Be4CdTe5 (P3m1)

Be4CdTe5 was built from Mg4CdTe5 (P3m1) by replacing Mg by Be.

r2SCAN: meta-GGA DFT (VASP), gave the structure
PBEsol: plane-wave DFT (VASP), relaxed for itself
PET-MAD-S 1.6: machine-learned potential, relaxed for itself

Computing times, on virtual CPUs of a shared Intel Xeon server
Method | k-points | One run
r2SCAN (VASP) | 6×6×1 | not given
r2SCAN (GPAW) | 6×6×1 | 22 min on 6 CPUs
PBEsol (VASP) | 6×6×1 | not given
HSE06 (VASP) | 8×8×1 | not given
PET-MAD-S 1.6 | n/a | 1 s on 1 CPU
One run is the wall time to compute the 20-atom cell from scratch, at fixed geometry with those k-points, plus any analysis of its bands, orbitals and charges, which differs between methods. HSE06 (VASP) takes its exact exchange from every second k-point along each axis.

Spin-orbit coupling is left out of the properties listed below, though the crystal holds Te.

Property | r2SCAN | PBEsol | PET-MAD-S 1.6
Band gap (eV) | 1.38 | 0.91 | n/a
Formation energy (eV/atom) | −0.419 | −0.292 | −0.433
Volume per atom (Å³) | 24.97 | 24.26 | 24.96
Bulk modulus (GPa) | n/a | n/a | 50
Harmonic-mean electron mass (m_e) | 0.662 | 0.584 | n/a
Harmonic-mean hole mass (m_e) | 0.45 | 0.42 | n/a

In r2SCAN the gap is indirect; the valence edge is mainly Te p.

At 0 K, PET-MAD-S 1.6 finds no imaginary vibration in a supercell of 80 atoms.

The crystal is trigonal (P3m1). Its primitive cell in fractional coordinates:
a, b, c = 4.095, 4.095, 34.389 Å; α, β, γ = 90°, 90°, 120°
Be 0 0 0.0036
Be 0 0 0.1936
Be 0 0 0.3838
Be 0 0 0.5992
Be 0 0 0.8141
Be 0.3333 0.6667 0.0986
Be 0.3333 0.6667 0.2886
Be 0.3333 0.6667 0.9086
Cd 0.3333 0.6667 0.4879
Cd 0.3333 0.6667 0.7029
Te 0 0 0.1222
Te 0 0 0.3122
Te 0 0 0.5283
Te 0 0 0.7433
Te 0 0 0.9322
Te 0.3333 0.6667 0.0272
Te 0.3333 0.6667 0.2172
Te 0.3333 0.6667 0.4068
Te 0.3333 0.6667 0.6218
Te 0.3333 0.6667 0.8372

Be has 4 Te at 2.43 to 2.50 Å; Cd has 4 Te at 2.74 to 2.79 Å.